TaAgNiCu (I-4m2)

TaAgNiCu was derived from TaRhNiCu (I-4m2) by replacing Rh by Ag.

The geometry is from r2SCAN (our DFT code, 500 eV cutoff) under symmetry constraints. Values from PBEsol (our DFT code) follow a separate relaxation.

Computing times, on virtual CPUs of a shared AMD EPYC server
Method | k-points | One run
r2SCAN (our DFT code) | 12×12×12 | 77 s on 1 CPU
PBEsol (our DFT code) | 12×12×12 | 49 s on 1 CPU
r2SCAN+rVV10 (our DFT code) | 12×12×12 | 52 s on 1 CPU
r2SCAN-L (VASP) | 12×12×12 | not given
HSE06 (our DFT code) | 10×10×10 | 74 s on 6 CPUs
PBEsol+DMFT (w2dynamics) | 16×16×16 | not given
One run is the wall time to compute the 4-atom cell from scratch, at fixed geometry with those k-points, plus any analysis of its bands, orbitals and charges, which differs between methods. DMFT's k-points and times are for primitive cells, which can have fewer atoms, and one run covers its bands and all the iterations of its loop.

The properties listed below are for a state with no moment on Ni. The plasma energy is the unscreened one, from the bands' slopes on the Fermi surface, which was sampled on a fine grid of its own, and not on the k-mesh. It is not the plasmon's energy, which is shifted by transitions between bands. Among metals that have been measured, Drude fits to optical data mostly come within 10% of such values for simple and noble metals. They are up to about 40% lower for transition metals and their compounds, and lower still for strongly correlated ones. The mean over directions is a root mean square. Spin-orbit coupling can matter with Ta: in tests on metals with 5d elements, it lowered the plasma energy by 5% typically and 17% at most. The product ρλ of resistivity and mean free path follows from the Fermi surface alone, which was sampled on a fine grid of its own, and not on the k-mesh. It assumes one mean free path λ for all electrons, and gives neither ρ nor λ by itself. The smaller it is, the less resistivity a thin film's or wire's surfaces add. As a guide to real films it is rough: among metals that have been measured, fits to resistivity against thickness match it for some, and are larger for most, at times tenfold. The mean over directions is a harmonic one. Spin-orbit coupling can matter with Ta: in tests on W and Pt, it raised ρλ by 10 to 25%.

The crystal is tetragonal, I-4m2 (No. 119), with a = 3.898 Å, c = 7.444 Å. Its sites are Ni 2d (1/2, 0, 1/4); Cu 2b (0, 0, 1/2); Ag 2c (0, 1/2, 1/4); Ta 2a (0, 0, 0).

Formation energy (eV/atom): r2SCAN gives 0.246, PBEsol gives 0.184
Volume per atom (Å³): r2SCAN gives 14.14, PBEsol gives 13.93
Drude plasma energy (mean over directions), in eV: r2SCAN gives 3.15, PBEsol gives 3.05
Resistivity times mean free path, ρλ (mean over directions), in 10⁻¹⁶ Ω m²: r2SCAN gives 14.3, PBEsol gives 14.0

It has no band gap in r2SCAN, and the states at the Fermi level are mainly Ta d and Ni d. It has none in HSE06 either. Dynamical mean-field theory (PBEsol+DMFT in w2dynamics; U = 8.5 eV and J = 0.93 eV on Ni d) describes the paramagnet at 600 K. Such results depend on U and J. The paramagnet is a Fermi liquid. It has a mass enhancement of 1.1 and no large unscreened d moment.

At 0 K, PBEsol in the program VASP finds no imaginary vibration at the zone centre. In r2SCAN it is unstable against its elements.